Crystal record: Ti2IrAl5 (C222)

The starting structure is that of TiAl3 (I4/mmm), with 1/6 of the Al replaced by Ir in one ordered arrangement.

How was it computed?
r2SCAN: meta-GGA DFT (our DFT code), gave the structure
PBEsol: plane-wave DFT (our DFT code), relaxed for itself

Computing times, on virtual CPUs of a shared AMD EPYC server
Method | k-points | One run
r2SCAN (our DFT code) | 9×9×7 | 66 s on 1 CPU
PBEsol (our DFT code) | 9×9×7 | 44 s on 1 CPU
rSCAN (VASP) | 9×9×7 | not given
TM (VASP) | 9×9×7 | not given
HSE06 (our DFT code) | 7×7×6 | 85 s on 4 CPUs
HISS+SOC (our DFT code) | 7×7×6 | 3.9 min on 12 CPUs
PBEsol+DMFT (w2dynamics) | 8×8×6 | not given
One run is the wall time to compute the 8-atom cell from scratch, at fixed geometry with those k-points, plus any analysis of its bands, orbitals and charges, which differs between methods. DMFT's k-points and times are for primitive cells, which can have fewer atoms, and one run covers its bands and all the iterations of its loop.

The resistivity is only the part that phonons cause in a perfect, ordered crystal, by the Boltzmann equation with harmonic phonons and no thermal expansion. In tests, half of 74 compounds measured 1.1 to 2 times r2SCAN's value, or 1.2 to 2.1 times PBEsol's, in part from their defects. A quarter measured more, carbides often several times as much, and a few about a third less than was computed. Spin-orbit coupling is left out, and can matter with Ir: in tests with Ta, W, Re, Ir and Pt, leaving it out put the resistivity 4 to 36% low. The mean over directions is the inverse of the mean conductivity, and is near a polycrystal's value.

What does the calculation predict?
Property | r2SCAN | PBEsol
Formation energy (eV/atom) | −0.533 | −0.485
Volume per atom (Å³) | 15.17 | 15.04
Resistivity from phonons at 300 K (mean over directions), in μΩ cm | 46.3 | 50.4
Bulk modulus (GPa) | n/a | 139

It has no band gap in r2SCAN, and the states at the Fermi level are mainly Ti d and Al p. It has none in HSE06 or HISS+SOC either. Dynamical mean-field theory (PBEsol+DMFT in w2dynamics; U = 3.7 eV and J = 0.57 eV on Ti d) describes the paramagnet at 600 K. Such results depend on U and J. The paramagnet is a Fermi liquid. It has a mass enhancement of 1.1 and no large unscreened d moment.

What is known of its stability?
At 0 K, r2SCAN finds no imaginary vibration in a supercell of 144 atoms.

Where are the atoms?
data_Ti2IrAl5
_symmetry_space_group_name_H-M 'C222'
_symmetry_Int_Tables_number 21
_cell_length_a 5.483
_cell_length_b 8.081
_cell_length_c 5.477
_cell_angle_alpha 90
_cell_angle_beta 90
_cell_angle_gamma 90
loop_
_atom_site_label
_atom_site_fract_x
_atom_site_fract_y
_atom_site_fract_z
Al1 0.25 0.25 0.2491
Al2 0 0 0
Al3 0 0.5 0
Al4 0 0 0.5
Ti1 0.25 0.25 0.7415
Ir1 0 0.5 0.5